Relaxed structures: Ti2PBr

Films of Ti2PBr with (11-20) faces were cut to different thicknesses. Each has the bulk's composition, and bare surfaces. The in-plane lattice was held at the bulk's, and all atoms relaxed.

Ti2PBr (P-6m2), relaxed in PBE (GPAW):
{"group": "P-6m2", "cell": {"a": 3.37, "c": 6.933}, "sites": [["Br", "1a", 0, 0, 0], ["P", "1b", 0, 0, 0.5], ["Ti", "2i", "2/3", "1/3", 0.2791]]}

The (11-20) surface of Ti2PBr (P-6m2), 5.1 Å film, relaxed in PBE (GPAW):
12
Lattice="6.9331 0 0 0 5.8372 0 0 0 16.3699" pbc="T T F"
Br 0 4.433 5.033
P 3.467 2.578 6.256
Ti 1.896 4.292 6.819
Ti 5.037 4.292 6.819
Br 0 0.27 8.185
Ti 2.091 1.895 8.185
Ti 4.842 1.895 8.185
P 3.467 5.608 8.185
Ti 1.896 4.292 9.551
Ti 5.037 4.292 9.551
P 3.467 2.578 10.114
Br 0 4.433 11.337

The (11-20) surface of Ti2PBr (P-6m2), 6.7 Å film, relaxed in PBE (GPAW):
16
Lattice="6.9331 0 0 0 5.8372 0 0 0 18.0549" pbc="T T F"
Br 0 2.987 6.076
P 3.467 2.856 6.3
Ti 1.939 4.574 6.931
Ti 4.994 4.574 6.931
Br 0 0.118 8.132
P 3.467 0.145 8.095
Ti 1.994 2.101 8.212
Ti 4.94 2.101 8.212
Ti 1.994 5.02 9.843
Ti 4.94 5.02 9.843
Br 0 3.036 9.923
P 3.467 3.064 9.96
Ti 1.939 1.656 11.124
Ti 4.994 1.656 11.124
P 3.467 5.775 11.755
Br 0 0.069 11.979

The (11-20) surface of Ti2PBr (P-6m2), 8.4 Å film, relaxed in PBE (GPAW):
20
Lattice="6.9331 0 0 0 5.8372 0 0 0 19.7399" pbc="T T F"
Br 0 3.006 6.074
P 3.467 2.812 6.351
Ti 1.979 4.577 6.952
Ti 4.954 4.577 6.952
Br 0 0.088 8.117
P 3.467 0.149 8.183
Ti 1.944 2.087 8.177
Ti 4.989 2.087 8.177
Br 0 2.953 9.87
P 3.467 2.956 9.87
Ti 1.972 4.903 9.87
Ti 4.961 4.903 9.87
Br 0 0.088 11.623
P 3.467 0.149 11.557
Ti 1.944 2.087 11.562
Ti 4.989 2.087 11.562
Ti 1.979 4.577 12.788
Ti 4.954 4.577 12.788
P 3.467 2.812 13.389
Br 0 3.006 13.666

The (11-20) surface of Ti2PBr (P-6m2), 10.1 Å film, relaxed in PBE (GPAW):
24
Lattice="6.9331 0 0 0 5.8372 0 0 0 21.4248" pbc="T T F"
Br 0 3.01 6.055
P 3.467 2.809 6.296
Ti 1.963 4.557 6.932
Ti 4.97 4.557 6.932
Br 0 0.122 8.068
P 3.467 0.108 8.192
Ti 2.004 2.083 8.16
Ti 4.929 2.083 8.16
Ti 1.934 4.895 9.842
Ti 5 4.895 9.842
Br 0 2.944 9.875
P 3.467 2.961 9.921
Br 0 0.025 11.55
P 3.467 0.042 11.504
Ti 1.934 1.976 11.583
Ti 5 1.976 11.583
P 3.467 3.026 13.233
Ti 2.004 5.001 13.265
Ti 4.929 5.001 13.265
Br 0 3.041 13.357
Ti 1.963 1.639 14.493
Ti 4.97 1.639 14.493
P 3.467 5.728 15.129
Br 0 0.091 15.37
